Relaxed structures: SnGeSe2

In SnGeSe2, every Ge atom was replaced by Zn, Cd, Hg or Pb. Each began in the structure of SnGeSe2, and the atoms and the lattice relaxed within its symmetry.

SnZnSe2 (P4/mmm), unstable to distortion according to a learned potential, relaxed in r2SCAN (VASP):
{"group": "P4/mmm", "cell": {"a": 4.033, "c": 5.674}, "sites": [["Se", "1b", 0, 0, 0.5], ["Se", "1c", 0.5, 0.5, 0], ["Sn", "1a", 0, 0, 0], ["Zn", "1d", 0.5, 0.5, 0.5]]}

SnZnSe2 (P4/mmm), unstable to distortion according to a learned potential, relaxed in PBEsol (VASP):
{"group": "P4/mmm", "cell": {"a": 3.997, "c": 5.62}, "sites": [["Se", "1b", 0, 0, 0.5], ["Se", "1c", 0.5, 0.5, 0], ["Sn", "1a", 0, 0, 0], ["Zn", "1d", 0.5, 0.5, 0.5]]}

SnHgSe2 (P4/mmm), unstable to distortion according to a learned potential, relaxed in PBEsol (VASP):
{"group": "P4/mmm", "cell": {"a": 4.104, "c": 5.794}, "sites": [["Hg", "1d", 0.5, 0.5, 0.5], ["Se", "1b", 0, 0, 0.5], ["Se", "1c", 0.5, 0.5, 0], ["Sn", "1a", 0, 0, 0]]}

SnCdSe2 (P4/mmm), held on the lattice of SnGeSe2, relaxed in r2SCAN (VASP):
{"group": "P4/mmm", "cell": {"a": 4.125, "c": 5.83}, "sites": [["Cd", "1d", 0.5, 0.5, 0.5], ["Se", "1b", 0, 0, 0.5], ["Se", "1c", 0.5, 0.5, 0], ["Sn", "1a", 0, 0, 0]]}
